In4Al3As6Sb (R3m)

The starting structure is that of InAs (F-43m), with 3/7 of the In replaced by Al and 1/7 of the As replaced by Sb in one ordered arrangement.

Method
The geometry is from r2SCAN (VASP, 520 eV cutoff) under symmetry constraints. Single-point runs followed with the hybrid HSE06 (VASP). Values from PBEsol (VASP) follow a separate relaxation.

Computing times, on virtual CPUs of a shared AMD EPYC server
Method | k-points | One run
r2SCAN (VASP) | 7×7×7 | 3.6 min on 16 CPUs
PBEsol (VASP) | 7×7×7 | 3.2 min on 8 CPUs
HSE06 (VASP) | 4×4×4 | 64 min on 16 CPUs
One run is the wall time to compute the 14-atom cell from scratch, at fixed geometry with those k-points, plus any analysis of its bands, orbitals and charges, which differs between methods.

Spin-orbit coupling is left out of the properties listed below, though the crystal holds Sb.

Structure
The crystal is trigonal (R3m). Its primitive cell in POSCAR format:
In4Al3As6Sb
1.0
-4.2383 0 0
2.1192 -3.6705 0
2.1192 1.2235 24.2188
Al As In Sb
3 6 4 1
Direct
0.5064 0.2532 0.7595
0.2112 0.1056 0.3167
0.3588 0.6794 0.0381
0.0058 0.0029 0.0087
0.5737 0.2869 0.8606
0.71 0.855 0.565
0.2786 0.1393 0.4178
0.8582 0.4291 0.2873
0.4261 0.7131 0.1392
0.9328 0.9664 0.8992
0.0691 0.5345 0.6036
0.6375 0.8188 0.4563
0.7852 0.3926 0.1778
0.1468 0.5734 0.7202

Properties
Band gap (eV): r2SCAN gives 0.53, HSE06 gives 0.84, PBEsol gives 0.05
Formation energy (eV/atom): r2SCAN gives −0.425, PBEsol gives −0.238
Volume per atom (Å³): r2SCAN gives 26.91, PBEsol gives 26.76
Harmonic-mean electron mass (m_e): r2SCAN gives 0.056

In r2SCAN the gap is direct; the valence edge is mainly Sb p and As p; the conduction edge is mainly As s and In s.

Stability
At 0 K, the machine-learned potential PET-OMAD-S finds no imaginary vibration in a supercell of 56 atoms.